Relaxed structures: CrCu8

Films of CrCu8 were cut with (100) or (110) faces. Each has the bulk's composition, and bare surfaces. Indices refer to the conventional cell of the ordered crystal (I4/mmm). On the cubic axes of the simpler crystal in which Cr and Cu aren't told apart, (100) is of the type {110} and (110) is of the type {100}. The in-plane lattice was held at the bulk's, and all atoms relaxed.

CrCu8 (I4/mmm), spin-polarized, relaxed in r2SCAN+rVV10:
{"group": "I4/mmm", "cell": {"a": 7.625, "c": 3.633}, "sites": [["Cr", "2a", 0, 0, 0], ["Cu", "8h", 0.17, 0.17, 0.5], ["Cu", "8i", 0, 0.3364, 0]]}

The (100) surface of CrCu8 (I4/mmm), 7.6 Å film, spin-polarized, relaxed in r2SCAN:
18
Lattice="7.6578 0 0 0 3.6511 0 0 0 19.3893" pbc="T T F"
Cu 0 0 6.643
Cu 2.501 0 6.588
Cu 5.157 0 6.588
Cu 1.244 1.826 7.749
Cr 3.829 1.826 7.729
Cu 6.414 1.826 7.749
Cu 0 0 9.077
Cu 2.531 0 9.098
Cu 5.127 0 9.098
Cu 1.298 1.826 10.291
Cu 3.829 1.826 10.313
Cu 6.36 1.826 10.291
Cu 2.585 0 11.64
Cu 5.073 0 11.64
Cr 0 0 11.661
Cu 3.829 1.826 12.746
Cu 1.328 1.826 12.801
Cu 6.33 1.826 12.801

The (100) surface of CrCu8 (I4/mmm), 7.6 Å film, spin-polarized, relaxed in PBEsol:
18
Lattice="7.6014 0 0 0 3.6312 0 0 0 19.3893" pbc="T T F"
Cu 2.514 0 6.603
Cu 5.087 0 6.603
Cu 0 0 6.657
Cu 1.249 1.816 7.758
Cr 3.801 1.816 7.759
Cu 6.353 1.816 7.758
Cu 0 0 9.083
Cu 2.521 0 9.098
Cu 5.08 0 9.098
Cu 1.279 1.816 10.291
Cu 3.801 1.816 10.306
Cu 6.322 1.816 10.291
Cr 0 0 11.63
Cu 2.552 0 11.632
Cu 5.049 0 11.632
Cu 3.801 1.816 12.732
Cu 1.287 1.816 12.786
Cu 6.315 1.816 12.786

The (100) surface of CrCu8 (I4/mmm), 7.6 Å film, spin-polarized, relaxed in r2SCAN+rVV10:
18
Lattice="7.6248 0 0 0 3.6334 0 0 0 19.3893" pbc="T T F"
Cu 0 0 6.648
Cu 2.49 0 6.588
Cu 5.134 0 6.588
Cr 3.812 1.817 7.732
Cu 1.24 1.817 7.758
Cu 6.385 1.817 7.758
Cu 0 0 9.08
Cu 2.521 0 9.098
Cu 5.104 0 9.098
Cu 1.292 1.817 10.291
Cu 3.812 1.817 10.309
Cu 6.333 1.817 10.291
Cu 2.572 0 11.631
Cu 5.052 0 11.631
Cr 0 0 11.657
Cu 3.812 1.817 12.742
Cu 1.322 1.817 12.801
Cu 6.303 1.817 12.801

The (110) surface of CrCu8 (I4/mmm), 10.8 Å film, spin-polarized, relaxed in r2SCAN:
18
Lattice="5.7143 0.003 0 -1.1683 3.4592 0 0 0 22.0358" pbc="T T F"
Cu 0 0 6.518
Cu 3.398 1.147 6.557
Cu 1.148 2.315 6.557
Cu 1.74 0.588 8.315
Cr -0.584 1.73 8.295
Cu 2.806 2.874 8.315
Cu 0 0 10.15
Cu 3.407 1.151 10.132
Cu 1.139 2.311 10.132
Cu 1.723 0.582 11.904
Cu -0.584 1.73 11.886
Cu 2.823 2.88 11.904
Cr 0 0 13.741
Cu 3.39 1.145 13.721
Cu 1.156 2.317 13.721
Cu 1.733 0.585 15.479
Cu -0.584 1.73 15.517
Cu 2.814 2.877 15.479

The (110) surface of CrCu8 (I4/mmm), 10.8 Å film, spin-polarized, relaxed in PBEsol:
18
Lattice="5.6734 -0.0003 0 -1.1619 3.4403 0 0 0 22.0358" pbc="T T F"
Cu 0 0 6.56
Cu 3.382 1.142 6.595
Cu 1.129 2.298 6.595
Cu 1.715 0.579 8.34
Cr -0.581 1.72 8.308
Cu 2.796 2.861 8.34
Cu 0 0 10.14
Cu 3.39 1.145 10.133
Cu 1.121 2.295 10.133
Cu 1.702 0.575 11.903
Cu -0.581 1.72 11.895
Cu 2.809 2.865 11.903
Cr 0 0 13.728
Cu 3.377 1.141 13.696
Cu 1.134 2.299 13.696
Cu 1.71 0.577 15.44
Cu 2.802 2.863 15.44
Cu -0.581 1.72 15.476

The (110) surface of CrCu8 (I4/mmm), 10.8 Å film, spin-polarized, relaxed in r2SCAN+rVV10:
18
Lattice="5.6894 0.004 0 -1.1626 3.4424 0 0 0 22.0358" pbc="T T F"
Cu 0 0 6.526
Cu 3.383 1.143 6.566
Cu 1.143 2.304 6.566
Cu 1.733 0.585 8.325
Cr -0.581 1.721 8.302
Cu 2.794 2.861 8.325
Cu 3.393 1.146 10.135
Cu 1.133 2.3 10.135
Cu 0 0 10.152
Cu 1.715 0.579 11.901
Cu -0.581 1.721 11.884
Cu 2.812 2.867 11.901
Cr 0 0 13.734
Cu 3.375 1.14 13.711
Cu 1.151 2.306 13.711
Cu 1.725 0.583 15.47
Cu -0.581 1.721 15.509
Cu 2.802 2.864 15.47
